Relaxed structures: InGaAl2N4

In InGaAl2N4, every Al atom was replaced by B, Sc or As. Each began in the structure of InGaAl2N4, and the atoms and the lattice relaxed within its symmetry.

InGaAl2N4 (P3m1), relaxed in r2SCAN:
{"group": "P3m1", "cell": {"a": 3.222, "c": 10.572}, "sites": [["Al", "1c", "2/3", "1/3", 0.5127], ["Al", "1c", "2/3", "1/3", 0.9897], ["Ga", "1a", 0, 0, 0.752], ["In", "1a", 0, 0, 0.2526], ["N", "1a", 0, 0, 0.4595], ["N", "1a", 0, 0, 0.9365], ["N", "1c", "2/3", "1/3", 0.166], ["N", "1c", "2/3", "1/3", 0.6909]]}

InGaB2N4 (P3m1), unstable to distortion according to a learned potential, relaxed in PBE:
{"group": "P3m1", "cell": {"a": 2.984, "c": 10.063}, "sites": [["B", "1c", "2/3", "1/3", 0.5227], ["B", "1c", "2/3", "1/3", 0.9984], ["Ga", "1a", 0, 0, 0.7528], ["In", "1a", 0, 0, 0.2561], ["N", "1a", 0, 0, 0.4701], ["N", "1a", 0, 0, 0.9443], ["N", "1c", "2/3", "1/3", 0.1445], ["N", "1c", "2/3", "1/3", 0.6711]]}

InGaB2N4 (P3m1), unstable to distortion according to a learned potential, relaxed in r2SCAN:
{"group": "P3m1", "cell": {"a": 2.966, "c": 9.981}, "sites": [["B", "1c", "2/3", "1/3", 0.523], ["B", "1c", "2/3", "1/3", 0.9984], ["Ga", "1a", 0, 0, 0.7525], ["In", "1a", 0, 0, 0.256], ["N", "1a", 0, 0, 0.4696], ["N", "1a", 0, 0, 0.9436], ["N", "1c", "2/3", "1/3", 0.145], ["N", "1c", "2/3", "1/3", 0.6719]]}

InGaSc2N4 (P3m1), relaxed in PBE:
{"group": "P3m1", "cell": {"a": 3.482, "c": 10.829}, "sites": [["Ga", "1a", 0, 0, 0.7527], ["In", "1a", 0, 0, 0.2486], ["N", "1a", 0, 0, 0.4528], ["N", "1a", 0, 0, 0.9328], ["N", "1c", "2/3", "1/3", 0.179], ["N", "1c", "2/3", "1/3", 0.7039], ["Sc", "1c", "2/3", "1/3", 0.507], ["Sc", "1c", "2/3", "1/3", 0.983]]}

InGaAs2N4 (P3m1), unstable to distortion according to a learned potential, relaxed in r2SCAN:
{"group": "P3m1", "cell": {"a": 3.613, "c": 9.748}, "sites": [["As", "1c", "2/3", "1/3", 0.4986], ["As", "1c", "2/3", "1/3", 0.9799], ["Ga", "1a", 0, 0, 0.7435], ["In", "1a", 0, 0, 0.2455], ["N", "1a", 0, 0, 0.475], ["N", "1a", 0, 0, 0.9493], ["N", "1c", "2/3", "1/3", 0.1748], ["N", "1c", "2/3", "1/3", 0.6934]]}

InGaSc2N4 (P3m1), held on the lattice of InGaAl2N4, relaxed in PBE:
{"group": "P3m1", "cell": {"a": 3.251, "c": 10.664}, "sites": [["Ga", "1a", 0, 0, 0.7519], ["In", "1a", 0, 0, 0.2534], ["N", "1a", 0, 0, 0.4497], ["N", "1a", 0, 0, 0.928], ["N", "1c", "2/3", "1/3", 0.1764], ["N", "1c", "2/3", "1/3", 0.7025], ["Sc", "1c", "2/3", "1/3", 0.5112], ["Sc", "1c", "2/3", "1/3", 0.9869]]}

InGaSc2N4 (P3m1), held on the lattice of InGaAl2N4, relaxed in r2SCAN:
{"group": "P3m1", "cell": {"a": 3.222, "c": 10.572}, "sites": [["Ga", "1a", 0, 0, 0.7518], ["In", "1a", 0, 0, 0.2533], ["N", "1a", 0, 0, 0.4491], ["N", "1a", 0, 0, 0.9272], ["N", "1c", "2/3", "1/3", 0.1767], ["N", "1c", "2/3", "1/3", 0.7034], ["Sc", "1c", "2/3", "1/3", 0.5116], ["Sc", "1c", "2/3", "1/3", 0.9868]]}
